Relaxed structures: Ag4Al

Films of Ag4Al were cut with (100), (110) or (101) faces. Each has the bulk's composition, and bare surfaces. Indices refer to the conventional cell of the ordered crystal (I4/m). On the cubic axes of the simpler crystal in which Al and Ag aren't told apart, (100) is of the type {310}, (110) is of the type {210} and (101) is of the type {531}. The in-plane lattice was held at the bulk's, and all atoms relaxed.

Ag4Al (I4/m), relaxed in r2SCAN+D4:
{"group": "I4/m", "cell": {"a": 6.386, "c": 4.06}, "sites": [["Ag", "8h", 0.1047, 0.7021, 0.5], ["Al", "2a", 0, 0, 0]]}

The (100) surface of Ag4Al (I4/m), 9.5 Å film, relaxed in r2SCAN:
15
Lattice="4.0758 0 0 0 6.4219 0 0 0 21.914" pbc="T T F"
Ag 2.038 0.651 6.595
Ag 0 5.01 7.103
Al 2.038 3.175 7.826
Ag 0 1.363 8.319
Ag 2.038 5.743 9.029
Ag 0 3.872 9.681
Ag 2.038 1.881 10.308
Al 0 6.419 10.957
Ag 2.038 4.536 11.606
Ag 0 2.545 12.233
Ag 2.038 0.674 12.885
Ag 0 5.054 13.595
Al 2.038 3.242 14.088
Ag 0 1.407 14.811
Ag 2.038 5.766 15.319

The (100) surface of Ag4Al (I4/m), 9.5 Å film, relaxed in PBEsol:
15
Lattice="4.0341 0 0 0 6.3626 0 0 0 21.914" pbc="T T F"
Ag 2.017 0.632 6.625
Ag 0 4.974 7.141
Al 2.017 3.151 7.833
Ag 0 1.343 8.335
Ag 2.017 5.697 9.053
Ag 0 3.835 9.695
Ag 2.017 1.875 10.307
Al 0 6.36 10.957
Ag 2.017 4.483 11.607
Ag 0 2.522 12.219
Ag 2.017 0.66 12.861
Ag 0 5.014 13.579
Al 2.017 3.207 14.081
Ag 0 1.384 14.773
Ag 2.017 5.725 15.289

The (100) surface of Ag4Al (I4/m), 9.5 Å film, relaxed in r2SCAN+D4:
15
Lattice="4.0586 0 0 0 6.3902 0 0 0 21.914" pbc="T T F"
Ag 2.029 0.639 6.596
Ag 0 4.968 7.106
Al 2.029 3.151 7.825
Ag 0 1.348 8.326
Ag 2.029 5.713 9.035
Ag 0 3.851 9.687
Ag 2.029 1.872 10.308
Al 0 6.388 10.957
Ag 2.029 4.513 11.606
Ag 0 2.534 12.227
Ag 2.029 0.673 12.879
Ag 0 5.038 13.588
Al 2.029 3.234 14.089
Ag 0 1.417 14.808
Ag 2.029 5.746 15.318

The (110) surface of Ag4Al (I4/m), 9.0 Å film, relaxed in r2SCAN+D4:
10
Lattice="4.0586 0 0 -2.0293 4.5181 0 0 0 21.1112" pbc="T T F"
Ag 0 0.806 6.65
Ag 2.029 2.658 7.395
Al 0 4.468 8.209
Ag 0 1.867 9.202
Ag 2.029 3.664 10.138
Ag 2.029 0.853 10.973
Ag 0 2.651 11.909
Al 0 0.049 12.902
Ag 2.029 1.859 13.716
Ag 0 3.711 14.461

The (101) surface of Ag4Al (I4/m), 10.2 Å film, relaxed in r2SCAN:
15
Lattice="4.974 0.0033 0 -0.8344 4.9064 0 0 0 22.5149" pbc="T T F"
Ag 2.532 3.823 6.618
Ag 0.849 0.241 7.106
Al 3.299 1.401 7.769
Ag 0.733 2.665 8.417
Ag 3.255 3.942 9.256
Ag 1.646 0.312 9.891
Ag 4.115 1.596 10.524
Al 1.627 2.827 11.257
Ag 4.112 4.062 11.991
Ag 2.442 0.436 12.624
Ag -0.002 1.712 13.259
Ag 2.521 2.989 14.098
Al -0.045 4.253 14.746
Ag 3.239 0.507 15.409
Ag 0.721 1.832 15.897

The (101) surface of Ag4Al (I4/m), 10.2 Å film, relaxed in PBEsol:
15
Lattice="4.9275 0.0041 0 -0.8257 4.8598 0 0 0 22.5149" pbc="T T F"
Ag 2.505 3.779 6.659
Ag 0.835 0.223 7.154
Al 3.262 1.386 7.816
Ag 0.725 2.639 8.444
Ag 3.226 3.905 9.275
Ag 1.624 0.303 9.904
Ag 4.077 1.577 10.534
Al 1.612 2.801 11.257
Ag 4.075 4.029 11.98
Ag 2.425 0.438 12.611
Ag -0.002 1.697 13.24
Ag 2.499 2.962 14.071
Al -0.039 4.216 14.699
Ag 3.214 0.519 15.361
Ag 0.719 1.822 15.856

The (101) surface of Ag4Al (I4/m), 10.2 Å film, relaxed in r2SCAN+D4:
15
Lattice="4.9495 0.0029 0 -0.8306 4.8828 0 0 0 22.5149" pbc="T T F"
Ag 2.534 3.781 6.622
Ag 0.858 0.236 7.11
Al 3.294 1.383 7.78
Ag 0.736 2.65 8.431
Ag 3.242 3.921 9.259
Ag 1.639 0.308 9.896
Ag 4.096 1.586 10.529
Al 1.618 2.813 11.257
Ag 4.09 4.043 11.986
Ag 2.429 0.436 12.619
Ag -0.005 1.705 13.256
Ag 2.501 2.977 14.084
Al -0.057 4.244 14.734
Ag 3.21 0.508 15.404
Ag 0.703 1.846 15.893
